Relaxed structures: SiO2

Biaxial strain was applied to SiO2 in the (0001) plane. Positive strain is tensile. The atoms and the rest of the lattice relaxed, so that the only stress is the imposed one.

SiO2 (P6222), +1.5% biaxial strain in the (0001) plane, other dimensions held, relaxed in PBEsol (Quantum ESPRESSO):
{"group": "P6_222", "cell": {"a": 5.16, "c": 5.563}, "sites": [["O", "6j", 0.2103, 0.4206, 0.5], ["Si", "3c", 0, 0.5, "2/3"]]}
